Relaxed structures: LuZrAu4

Films of LuZrAu4 with (100) faces were cut to different thicknesses. Each has the bulk's composition, and bare surfaces. Indices refer to the conventional cell of the ordered crystal (C2/m). On the tetragonal axes of the simpler crystal in which Zr and Lu aren't told apart, (100) is of the type {001}. The in-plane lattice was held at the bulk's, and all atoms relaxed.

The (100) surface of LuZrAu4 (C2/m), 4.4 Å film, relaxed in PBE:
6
Lattice="3.6573 0 0 0 7.2483 0 0 0 15.9513" pbc="T T F"
Au 0 0.15 6.48
Au 0 3.492 6.48
Zr 1.829 1.821 7.976
Lu 1.829 5.445 7.976
Au 0 0.15 9.471
Au 0 3.492 9.471

The (100) surface of LuZrAu4 (C2/m), 8.9 Å film, relaxed in PBE:
12
Lattice="3.6573 0 0 0 7.2483 0 0 0 20.3988" pbc="T T F"
Au 0 0.257 6.497
Au 0 3.409 6.486
Lu 1.829 5.45 7.8
Zr 1.829 1.846 8.032
Au 0 0.014 9.434
Au 0 3.636 9.487
Au 1.829 5.45 10.911
Au 1.829 1.825 10.965
Zr 0 7.241 12.367
Lu 0 3.636 12.599
Au 1.829 1.582 13.902
Au 1.829 5.677 13.913

The (100) surface of LuZrAu4 (C2/m), 13.3 Å film, relaxed in PBE:
18
Lattice="3.6573 0 0 0 7.2483 0 0 0 24.8463" pbc="T T F"
Au 0 0.254 6.503
Au 0 3.415 6.489
Lu 1.829 5.459 7.815
Zr 1.829 1.846 8.035
Au 0 0.022 9.445
Au 0 3.661 9.447
Au 1.829 5.512 10.919
Au 1.829 1.779 10.974
Zr 0 0.017 12.423
Lu 0 3.642 12.423
Au 1.829 1.771 13.927
Au 1.829 5.505 13.872
Au 0 0.013 15.402
Au 0 3.622 15.399
Zr 1.829 5.437 16.811
Lu 1.829 1.825 17.032
Au 0 7.029 18.343
Au 0 3.868 18.358

The (100) surface of LuZrAu4 (C2/m), 17.8 Å film, relaxed in PBE:
24
Lattice="3.6573 0 0 0 7.2483 0 0 0 29.2938" pbc="T T F"
Au 0 0.257 6.508
Au 0 3.413 6.49
Lu 1.829 5.456 7.817
Zr 1.829 1.849 8.034
Au 0 0.022 9.447
Au 0 3.66 9.454
Au 1.829 5.518 10.917
Au 1.829 1.777 10.962
Zr 0 0.017 12.42
Lu 0 3.648 12.424
Au 1.829 1.78 13.892
Au 1.829 5.506 13.886
Au 0 3.7 15.402
Au 0 7.223 15.408
Lu 1.829 1.832 16.87
Zr 1.829 5.463 16.874
Au 0 3.703 18.332
Au 0 7.211 18.377
Au 1.829 1.82 19.84
Au 1.829 5.458 19.847
Zr 0 3.631 21.26
Lu 0 0.024 21.477
Au 1.829 2.067 22.803
Au 1.829 5.223 22.785
